Crystal record: PtSn2Nb2S10 (Cm)

The starting structure is that of SnS2 (P-3m1), with 2/5 of the Sn replaced by Nb and 1/5 of the Sn replaced by Pt in one ordered arrangement.

How was it computed?
The geometry is from PBE+D3(BJ) (VASP, 450 eV cutoff) under symmetry constraints. Single-point runs followed with the hybrid PBE0@PBE (GPAW).

Computing times, on virtual CPUs of a shared server
Method | k-points | One run
PBE+D3(BJ) (VASP) | 7×3×7 | not given
PBE0@PBE (GPAW) | 4×2×4 | 16 min on 8 CPUs
One run is the wall time to compute the 15-atom cell from scratch, at fixed geometry with those k-points, plus any analysis of its bands, orbitals and charges, which differs between methods.

The PBE0@PBE k-mesh misses a band edge, which was reached by a step of 0.09 eV along the PBE+D3(BJ) bands. Spin-orbit coupling is left out of the properties listed below, though the crystal holds Pt. The formation energy's elemental references include the S8 molecule.

What does the calculation predict?
Band gap (eV): PBE+D3(BJ) gives 0.08, PBE0@PBE gives 0.85
Formation energy (eV/atom): PBE+D3(BJ) gives −0.689
Volume per atom (Å³): PBE+D3(BJ) gives 20.99

The machine-learned potential PET-OMAD-S+D3(BJ) disagrees on the volume per atom, giving 19.30 Å³.

What is known of its stability?
At 0 K, the machine-learned potential PET-OMAD-S+D3(BJ) finds no imaginary vibration in a supercell of 60 atoms.

Where are the atoms?
The crystal is monoclinic (Cm). Its primitive cell in POSCAR format:
PtSn2Nb2S10
1.0
0 3.5476 0
-8.4637 0 0.0003
3.7195 -1.7738 10.4846
S Nb Sn Pt
10 2 2 1
Direct
0.5136 0.2493 0.0272
0.6786 0.3935 0.3571
0.1258 0.0207 0.2517
0.283 0.1661 0.5661
0.7149 0.795 0.4299
0.8787 0.9941 0.7574
0.3092 0.6181 0.6183
0.4914 0.7499 0.9827
0.9147 0.4243 0.8295
0.0911 0.5893 0.1821
0.6005 0.8057 0.2009
0.4056 0.2109 0.8111
0.0004 0.001 0.0007
0.7934 0.3881 0.5867
0.1992 0.594 0.3984